Relaxed structures: Cs4Au3Ag

In Cs4Au3Ag, a fraction x of the Au atoms was replaced by Cu. Every composition used one cell of 8 atoms with 3 of these sites, and the atoms and the lattice relaxed.

Cs4Au3Ag (Pmm2), relaxed in HISS (our DFT code):
{"group": "Pmm2", "cell": {"a": 5.109, "b": 5.188, "c": 12.964}, "sites": [["Ag", "1a", 0, 0, 0.6829], ["Au", "1b", 0, 0.5, 0.1948], ["Au", "1c", 0.5, 0, 0.579], ["Au", "1d", 0.5, 0.5, 0.0803], ["Cs", "1a", 0, 0, 0.0019], ["Cs", "1b", 0, 0.5, 0.4863], ["Cs", "1c", 0.5, 0, 0.2747], ["Cs", "1d", 0.5, 0.5, 0.7781]]}

Cs4Au3Ag (Pmm2), relaxed in HSE06 (our DFT code):
{"group": "Pmm2", "cell": {"a": 5.125, "b": 5.185, "c": 13.046}, "sites": [["Ag", "1a", 0, 0, 0.6844], ["Au", "1b", 0, 0.5, 0.1969], ["Au", "1c", 0.5, 0, 0.5775], ["Au", "1d", 0.5, 0.5, 0.0781], ["Cs", "1a", 0, 0, 0.0021], ["Cs", "1b", 0, 0.5, 0.4874], ["Cs", "1c", 0.5, 0, 0.2739], ["Cs", "1d", 0.5, 0.5, 0.7775]]}

Cs4Au3Ag (Pmm2), relaxed in rev-vdW-DF2 (CP2K):
{"group": "Pmm2", "cell": {"a": 5.012, "b": 5.116, "c": 12.814}, "sites": [["Ag", "1a", 0, 0, 0.6876], ["Au", "1b", 0, 0.5, 0.1962], ["Au", "1c", 0.5, 0, 0.5768], ["Au", "1d", 0.5, 0.5, 0.0764], ["Cs", "1a", 0, 0, 0.9973], ["Cs", "1b", 0, 0.5, 0.4854], ["Cs", "1c", 0.5, 0, 0.2775], ["Cs", "1d", 0.5, 0.5, 0.7806]]}

Cs4Au3Ag (Pmm2), relaxed in AM05 (SIESTA):
{"group": "Pmm2", "cell": {"a": 4.963, "b": 4.997, "c": 12.672}, "sites": [["Ag", "1a", 0, 0, 0.684], ["Au", "1b", 0, 0.5, 0.1955], ["Au", "1c", 0.5, 0, 0.5791], ["Au", "1d", 0.5, 0.5, 0.0788], ["Cs", "1a", 0, 0, 0.9978], ["Cs", "1b", 0, 0.5, 0.4853], ["Cs", "1c", 0.5, 0, 0.2772], ["Cs", "1d", 0.5, 0.5, 0.7803]]}

Cs4CuAu2Ag (Pmm2), relaxed in PBEsol (our DFT code):
{"group": "Pmm2", "cell": {"a": 4.897, "b": 5.219, "c": 12.096}, "sites": [["Ag", "1a", 0, 0, 0.6835], ["Au", "1c", 0.5, 0, 0.583], ["Au", "1d", 0.5, 0.5, 0.1083], ["Cs", "1a", 0, 0, 0.9929], ["Cs", "1b", 0, 0.5, 0.485], ["Cs", "1c", 0.5, 0, 0.2837], ["Cs", "1d", 0.5, 0.5, 0.7841], ["Cu", "1b", 0, 0.5, 0.1575]]}

Cs4CuAu2Ag (Pmm2), relaxed in HISS (our DFT code):
{"group": "Pmm2", "cell": {"a": 5.033, "b": 5.343, "c": 12.868}, "sites": [["Ag", "1a", 0, 0, 0.6849], ["Au", "1c", 0.5, 0, 0.58], ["Au", "1d", 0.5, 0.5, 0.105], ["Cs", "1a", 0, 0, 0.9955], ["Cs", "1b", 0, 0.5, 0.49], ["Cs", "1c", 0.5, 0, 0.2805], ["Cs", "1d", 0.5, 0.5, 0.7789], ["Cu", "1b", 0, 0.5, 0.1632]]}

Cs4CuAu2Ag (Pmm2), relaxed in HSE06 (our DFT code):
{"group": "Pmm2", "cell": {"a": 5.021, "b": 5.338, "c": 12.956}, "sites": [["Ag", "1a", 0, 0, 0.6863], ["Au", "1c", 0.5, 0, 0.5789], ["Au", "1d", 0.5, 0.5, 0.1034], ["Cs", "1a", 0, 0, 0.9959], ["Cs", "1b", 0, 0.5, 0.4905], ["Cs", "1c", 0.5, 0, 0.2799], ["Cs", "1d", 0.5, 0.5, 0.7786], ["Cu", "1b", 0, 0.5, 0.1646]]}

Cs4CuAu2Ag (Pmm2), relaxed in AM05 (SIESTA):
{"group": "Pmm2", "cell": {"a": 4.88, "b": 5.107, "c": 12.489}, "sites": [["Ag", "1a", 0, 0, 0.6868], ["Au", "1c", 0.5, 0, 0.5789], ["Au", "1d", 0.5, 0.5, 0.1001], ["Cs", "1a", 0, 0, 0.994], ["Cs", "1b", 0, 0.5, 0.4863], ["Cs", "1c", 0.5, 0, 0.2819], ["Cs", "1d", 0.5, 0.5, 0.7829], ["Cu", "1b", 0, 0.5, 0.167]]}

Cs4Cu2AuAg (Pmm2), unstable to distortion according to a learned potential, relaxed in PBEsol (our DFT code):
{"group": "Pmm2", "cell": {"a": 4.922, "b": 5.546, "c": 11.213}, "sites": [["Ag", "1a", 0, 0, 0.6548], ["Au", "1b", 0, 0.5, 0.156], ["Cs", "1a", 0, 0, 0.9828], ["Cs", "1b", 0, 0.5, 0.4727], ["Cs", "1c", 0.5, 0, 0.2884], ["Cs", "1d", 0.5, 0.5, 0.7879], ["Cu", "1c", 0.5, 0, 0.6134], ["Cu", "1d", 0.5, 0.5, 0.122]]}

Cs4Cu2AuAg (Pmm2), unstable to distortion according to a learned potential, relaxed in HSE06 (our DFT code) (doubtful: it relaxed to a cell whose proportions differ from the given one's by over 8%):
{"group": "Pmm2", "cell": {"a": 5.016, "b": 5.46, "c": 12.709}, "sites": [["Ag", "1a", 0, 0, 0.6657], ["Au", "1b", 0, 0.5, 0.1699], ["Cs", "1a", 0, 0, 0.9949], ["Cs", "1b", 0, 0.5, 0.4783], ["Cs", "1c", 0.5, 0, 0.2803], ["Cs", "1d", 0.5, 0.5, 0.7775], ["Cu", "1c", 0.5, 0, 0.5957], ["Cu", "1d", 0.5, 0.5, 0.1155]]}

Cs4Cu2AuAg (Pmm2), unstable to distortion according to a learned potential, relaxed in AM05 (SIESTA) (doubtful: it relaxed to a cell whose proportions differ from the given one's by over 8%):
{"group": "Pmm2", "cell": {"a": 4.837, "b": 5.163, "c": 12.327}, "sites": [["Ag", "1a", 0, 0, 0.6684], ["Au", "1b", 0, 0.5, 0.1745], ["Cs", "1a", 0, 0, 0.9916], ["Cs", "1b", 0, 0.5, 0.4781], ["Cs", "1c", 0.5, 0, 0.2818], ["Cs", "1d", 0.5, 0.5, 0.7807], ["Cu", "1c", 0.5, 0, 0.5953], ["Cu", "1d", 0.5, 0.5, 0.1076]]}

Cs4Cu3Ag (Pmm2), relaxed in PBEsol (our DFT code):
{"group": "Pmm2", "cell": {"a": 4.729, "b": 5.333, "c": 11.814}, "sites": [["Ag", "1a", 0, 0, 0.6698], ["Cs", "1a", 0, 0, 0.9908], ["Cs", "1b", 0, 0.5, 0.4781], ["Cs", "1c", 0.5, 0, 0.2826], ["Cs", "1d", 0.5, 0.5, 0.7848], ["Cu", "1b", 0, 0.5, 0.156], ["Cu", "1c", 0.5, 0, 0.5971], ["Cu", "1d", 0.5, 0.5, 0.1186]]}

Cs4Cu3Ag (Pmm2), relaxed in HISS (our DFT code):
{"group": "Pmm2", "cell": {"a": 4.912, "b": 5.444, "c": 13.049}, "sites": [["Ag", "1a", 0, 0, 0.673], ["Cs", "1a", 0, 0, 0.9944], ["Cs", "1b", 0, 0.5, 0.4867], ["Cs", "1c", 0.5, 0, 0.2775], ["Cs", "1d", 0.5, 0.5, 0.7783], ["Cu", "1b", 0, 0.5, 0.161], ["Cu", "1c", 0.5, 0, 0.5944], ["Cu", "1d", 0.5, 0.5, 0.1127]]}

Cs4Cu3Ag (Pmm2), relaxed in HSE06 (our DFT code):
{"group": "Pmm2", "cell": {"a": 4.885, "b": 5.433, "c": 13.112}, "sites": [["Ag", "1a", 0, 0, 0.6738], ["Cs", "1a", 0, 0, 0.9946], ["Cs", "1b", 0, 0.5, 0.4868], ["Cs", "1c", 0.5, 0, 0.2772], ["Cs", "1d", 0.5, 0.5, 0.7784], ["Cu", "1b", 0, 0.5, 0.1617], ["Cu", "1c", 0.5, 0, 0.5938], ["Cu", "1d", 0.5, 0.5, 0.1118]]}

Cs4Cu3Ag (Pmm2), relaxed in AM05 (SIESTA):
{"group": "Pmm2", "cell": {"a": 4.71, "b": 5.163, "c": 12.443}, "sites": [["Ag", "1a", 0, 0, 0.6737], ["Cs", "1a", 0, 0, 0.9922], ["Cs", "1b", 0, 0.5, 0.4813], ["Cs", "1c", 0.5, 0, 0.2808], ["Cs", "1d", 0.5, 0.5, 0.7832], ["Cu", "1b", 0, 0.5, 0.1619], ["Cu", "1c", 0.5, 0, 0.5926], ["Cu", "1d", 0.5, 0.5, 0.1123]]}
